Relaxed structures: BaSrAuSb

In BaSrAuSb, every Sb atom was replaced by P or As. Each began in the structure of BaSrAuSb, and the atoms and the lattice relaxed within its symmetry.

BaSrAuSb (F-43m), relaxed in MS2 (VASP):
{"group": "F-43m", "cell": {"a": 8.028}, "sites": [["Au", "4c", 0.25, 0.25, 0.25], ["Ba", "4a", 0, 0, 0], ["Sb", "4d", 0.25, 0.25, 0.75], ["Sr", "4b", 0, 0, 0.5]]}

BaSrAuAs (F-43m), relaxed in MS2 (VASP):
{"group": "F-43m", "cell": {"a": 7.767}, "sites": [["As", "4d", 0.25, 0.25, 0.75], ["Au", "4c", 0.25, 0.25, 0.25], ["Ba", "4a", 0, 0, 0], ["Sr", "4b", 0, 0, 0.5]]}
